Relaxed structures: TiO2

Biaxial strain was applied to TiO2 in the (001) plane. Positive strain is tensile. The atoms and the rest of the lattice relaxed, so that the only stress is the imposed one.

TiO2 (C2/m), -1.6% biaxial strain in the (001) plane, relaxed in PBE (Quantum ESPRESSO):
{"group": "C2/m", "cell": {"a": 12.079, "b": 3.699, "c": 6.717, "beta": 106.58}, "sites": [["O", "4i", 0.0592, 0, 0.3735], ["O", "4i", 0.1291, 0, 0.0006], ["O", "4i", 0.1389, 0.5, 0.709], ["O", "4i", 0.2338, 0.5, 0.3409], ["Ti", "4i", 0.1008, 0, 0.7122], ["Ti", "4i", 0.1909, 0, 0.2738]]}

TiO2 (C2/m), -0.8% biaxial strain in the (001) plane, relaxed in PBE (Quantum ESPRESSO):
{"group": "C2/m", "cell": {"a": 12.177, "b": 3.729, "c": 6.667, "beta": 106.79}, "sites": [["O", "4i", 0.0586, 0, 0.3715], ["O", "4i", 0.1311, 0, 0.0024], ["O", "4i", 0.1387, 0.5, 0.7079], ["O", "4i", 0.2349, 0.5, 0.3438], ["Ti", "4i", 0.1008, 0, 0.7114], ["Ti", "4i", 0.1926, 0, 0.2782]]}

TiO2 (C2/m), +0.8% biaxial strain in the (001) plane, relaxed in PBE (Quantum ESPRESSO):
{"group": "C2/m", "cell": {"a": 12.374, "b": 3.789, "c": 6.587, "beta": 107.18}, "sites": [["O", "4i", 0.0577, 0, 0.3683], ["O", "4i", 0.134, 0, 0.0041], ["O", "4i", 0.1387, 0.5, 0.7056], ["O", "4i", 0.2363, 0.5, 0.3466], ["Ti", "4i", 0.1004, 0, 0.7085], ["Ti", "4i", 0.1955, 0, 0.2839]]}

TiO2 (C2/m), +1.6% biaxial strain in the (001) plane, relaxed in PBE (Quantum ESPRESSO):
{"group": "C2/m", "cell": {"a": 12.472, "b": 3.819, "c": 6.553, "beta": 107.36}, "sites": [["O", "4i", 0.0573, 0, 0.367], ["O", "4i", 0.1352, 0, 0.0046], ["O", "4i", 0.1389, 0.5, 0.7046], ["O", "4i", 0.237, 0.5, 0.3476], ["Ti", "4i", 0.1, 0, 0.7069], ["Ti", "4i", 0.1971, 0, 0.286]]}

TiO2 (C2/m), +1.6% biaxial strain in the (001) plane, other dimensions held, relaxed in PBE (Quantum ESPRESSO):
{"group": "C2/m", "cell": {"a": 12.472, "b": 3.819, "c": 6.634, "beta": 107.25}, "sites": [["O", "4i", 0.0572, 0, 0.3675], ["O", "4i", 0.1354, 0, 0.0043], ["O", "4i", 0.1391, 0.5, 0.7053], ["O", "4i", 0.2367, 0.5, 0.3463], ["Ti", "4i", 0.1002, 0, 0.7085], ["Ti", "4i", 0.196, 0, 0.2834]]}
